Relaxed structures: TaWGe2Si2

The outermost plane of Ge on both faces of a (100) film of TaWGe2Si2 was replaced by C, Zr or Pt. The film has 12 atoms in its cell. They relaxed, at the in-plane lattice that an earlier step gave it.

A (100) film of TaWGe2Si2, about 8 Å thick (on the ordered crystal's own axes), relaxed in PBE (Quantum ESPRESSO):
12
Lattice="3.3203 0 0 0 6.6326 0 0 0 19.8222" pbc="T T F"
Ge 0 3.179 6.434
Si 0 0.145 6.73
Ta 1.66 4.948 7.817
W 1.66 1.693 7.944
Si 0 3.358 9.195
Ge 0 6.585 9.247
Ge 1.66 1.703 10.575
Si 1.66 4.93 10.627
W 0 6.595 11.878
Ta 0 3.341 12.005
Si 1.66 1.51 13.092
Ge 1.66 5.109 13.388

A (100) film of TaWGe2Si2, about 8 Å thick (on the ordered crystal's own axes), with C for the outermost Ge, relaxed in PBE (Quantum ESPRESSO):
12
Lattice="3.3203 0 0 0 6.6326 0 0 0 19.9472" pbc="T T F"
Si 0 0.149 6.72
C 0 3.276 7.493
Ta 1.66 4.73 7.843
W 1.66 1.854 7.996
Ge 0 6.618 9.231
Si 0 3.311 9.5
Si 1.66 4.977 10.447
Ge 1.66 1.67 10.716
W 0 6.434 11.951
Ta 0 3.558 12.104
C 1.66 5.012 12.454
Si 1.66 1.507 13.227

A (100) film of TaWGe2Si2, about 8 Å thick (on the ordered crystal's own axes), with Zr for the outermost Ge, relaxed in PBE (Quantum ESPRESSO):
12
Lattice="3.3203 0 0 0 6.6326 0 0 0 19.9472" pbc="T T F"
Zr 0 3.073 6.315
Si 0 0.153 6.625
Ta 1.66 4.996 7.872
W 1.66 1.662 8.007
Si 0 3.379 9.22
Ge 0 6.568 9.285
Ge 1.66 1.721 10.663
Si 1.66 4.909 10.728
W 0 6.627 11.94
Ta 0 3.292 12.075
Si 1.66 1.502 13.323
Zr 1.66 5.216 13.632

A (100) film of TaWGe2Si2, about 8 Å thick (on the ordered crystal's own axes), with Pt for the outermost Ge, relaxed in PBE (Quantum ESPRESSO):
12
Lattice="3.3203 0 0 0 6.6326 0 0 0 19.9472" pbc="T T F"
Pt 0 3.158 6.436
Si 0 0.229 6.705
Ta 1.66 4.916 7.827
W 1.66 1.737 8.033
Si 0 3.358 9.308
Ge 0 6.6 9.27
Si 1.66 4.93 10.639
Ge 1.66 1.689 10.677
W 0 6.552 11.915
Ta 0 3.372 12.12
Si 1.66 1.427 13.242
Pt 1.66 5.13 13.512
